Trigonal ZrNb3S8 from first principles

ZrNb3S8 was derived from HfS2 (P-3m1) by replacing 25% of the Hf by Zr in an ordered pattern, then replacing Hf by Nb.

Structure relaxed by r2SCAN+D3(BJ) in our DFT code. Relaxed separately: the hybrid HSE06+D3(BJ) (our DFT code) and rVV10 (our DFT code).

Computing times, on virtual CPUs of a shared AMD EPYC server
Method | k-points | One run
r2SCAN+D3(BJ) (our DFT code) | 5×5×5 | 37 s on 1 CPU
r2SCAN+D3(BJ) (GPAW) | 5×5×5 | not given
rVV10 (our DFT code) | 5×5×5 | 24 s on 1 CPU
r2SCAN (GPAW) | 5×5×5 | not given
HSE06+D3(BJ) (our DFT code) | 5×5×5 | 48 s on 4 CPUs
One run is the wall time to compute the 12-atom cell from scratch, at fixed geometry with those k-points, plus any analysis of its bands, orbitals and charges, which differs between methods.

The formation energy's elemental references include the S8 molecule. HSE06+D3(BJ) (our DFT code): In tests on layered crystals, this functional made a layer's own lattice about 1% too small, and put the layers about 3% too close. HSE06+D3(BJ) tends to make a metal's bands too wide and its moments too large, so a GGA is often nearer to measurement. The density of states is a broadened average over interpolated bands, and can be 20% or more from the value at the Fermi level itself.

Formation energy (eV/atom): r2SCAN+D3(BJ) gives −1.379, HSE06+D3(BJ) gives −1.345, rVV10 gives −1.258
Volume per atom (Å³): r2SCAN+D3(BJ) gives 20.02, HSE06+D3(BJ) gives 18.51, rVV10 gives 20.57
Bulk modulus (GPa): HSE06+D3(BJ) gives 57, rVV10 gives 46
Density of states within 0.4 eV of E_F (states/eV per atom): r2SCAN+D3(BJ) gives 0.50, HSE06+D3(BJ) gives 0.35, rVV10 gives 0.55
Shear modulus (GPa): HSE06+D3(BJ) gives 47, rVV10 gives 30

It has no band gap in r2SCAN+D3(BJ), and the states at the Fermi level are mainly Nb d and S p. It has none in HSE06+D3(BJ) either.

At 0 K, r2SCAN+D3(BJ) finds no imaginary vibration at the zone centre.

The crystal is trigonal (P-3m1). Its primitive cell in fractional coordinates:
a, b, c = 5.866, 6.876, 6.876 Å; α, β, γ = 60°, 90°, 90°
S 0.7415 0.8292 0.8292
S 0.7415 0.8292 0.3415
S 0.7415 0.3415 0.8292
S 0.7444 0.3333 0.3333
S 0.2585 0.1708 0.6585
S 0.2585 0.1708 0.1708
S 0.2556 0.6667 0.6667
S 0.2585 0.6585 0.1708
Zr 0 0 0
Nb 0 0 0.5
Nb 0 0.5 0
Nb 0 0.5 0.5